AgIn2S4 (I4/mmm)

The starting structure is that of Sr2CuO4 (I4/mmm), with O replaced by S and Sr replaced by In and Cu replaced by Ag.

The geometry is from PBE (GPAW, 550 eV cutoff) under symmetry constraints. Values from the machine-learned potential PET-OMat-S follow a separate relaxation.

Computing times, on virtual CPUs of a shared server
Method | k-points | One run
PBE (GPAW) | 8×8×8 | 2.7 min on 4 CPUs
PET-OMat-S | n/a | under 1 s on 1 CPU
One run is the wall time to compute the 7-atom cell from scratch, at fixed geometry with those k-points, plus any analysis of its bands, orbitals and charges, which differs between methods.

A machine-learned potential finds that this structure, once disturbed, distorts and gains at least 387 meV per atom. The density of states is a broadened average over interpolated bands, and can be 20% or more from the value at the Fermi level itself. The formation energy's elemental references include the S8 molecule.

The crystal is tetragonal (I4/mmm). Its primitive cell in JSON:
{"lattice_angstrom": [[0.0, -4.9564, 0.0], [-4.9564, 0.0, 0.0], [2.4782, -2.4782, -6.7097]], "species": ["S", "S", "S", "S", "Ag", "In", "In"], "fractional": [[0.5, 0.0, 0.0], [0.2098, 0.7902, 0.5803], [0.7902, 0.2098, 0.4197], [0.0, 0.5, 0.0], [0.0, 0.0, 0.0], [0.3859, 0.6141, 0.2282], [0.6141, 0.3859, 0.7718]]}

Property | Method and value
Formation energy (eV/atom) | PBE gives 0.078, PET-OMat-S gives 0.086
Volume per atom (Å³) | PBE gives 23.55, PET-OMat-S gives 23.58
Density of states at E_F (states/eV per atom) | PBE gives 0.75

It has no band gap in PBE, and the states at the Fermi level are mainly S p.

At 0 K, PET-OMat-S finds it unstable, with imaginary vibration at the zone centre (down to 90i cm⁻¹). In PBE it is unstable against its elements.